Computed properties of Fe4CoPtNi4 (Pm)

The starting structure is that of NiFe (P4/mmm), with 1/5 of the Fe replaced by Pt and 1/5 of the Ni replaced by Co in one ordered arrangement.

PBE: plane-wave DFT (VASP), gave the structure
MACE-MPA-0: machine-learned potential, relaxed for itself
r2SCAN: meta-GGA DFT (VASP), at the PBE geometry

Computing times, on virtual CPUs of a shared server
Method | k-points | One run
PBE (VASP) | 7×12×3 | 2.4 min on 8 CPUs
r2SCAN (VASP) | 7×12×3 | 5.7 min on 16 CPUs
MACE-MPA-0 | n/a | 1.4 s on 1 CPU
One run is the wall time to compute the 10-atom cell from scratch, at fixed geometry with those k-points, plus any analysis of its bands, orbitals and charges, which differs between methods.

The density of states is a broadened average over interpolated bands, and can be 20% or more from the value at the Fermi level itself. The spins were started parallel, and another order may lie lower.

The crystal is monoclinic (Pm). Its primitive cell in fractional coordinates:
a, b, c = 4.401, 2.579, 10.523 Å; α, β, γ = 90°, 97.67°, 90°
Fe 0.0061 0 0.0034
Fe 0.398 0 0.1976
Fe 0.7974 0 0.393
Fe 0.6029 0 0.8069
Co 0.0966 0.5 0.805
Ni 0.8995 0.5 0.1988
Ni 0.3032 0.5 0.3928
Ni 0.6949 0.5 0.5989
Ni 0.5053 0.5 0.0026
Pt 0.1961 0 0.6011

Property | PBE | MACE-MPA-0 | r2SCAN
Formation energy (eV/atom) | −0.054 | −0.048 | n/a
Spin moment per atom (μB) | 1.53 | n/a | 1.65
Volume per atom (Å³) | 11.84 | 11.94 | n/a
Bulk modulus (GPa) | n/a | 183 | n/a
Density of states at E_F (states/eV per atom) | 0.78 | n/a | 0.67

It has no band gap in PBE, and the states at the Fermi level are mainly Fe d and Ni d.

At 0 K, MACE-MPA-0 finds no imaginary vibration in a supercell of 80 atoms.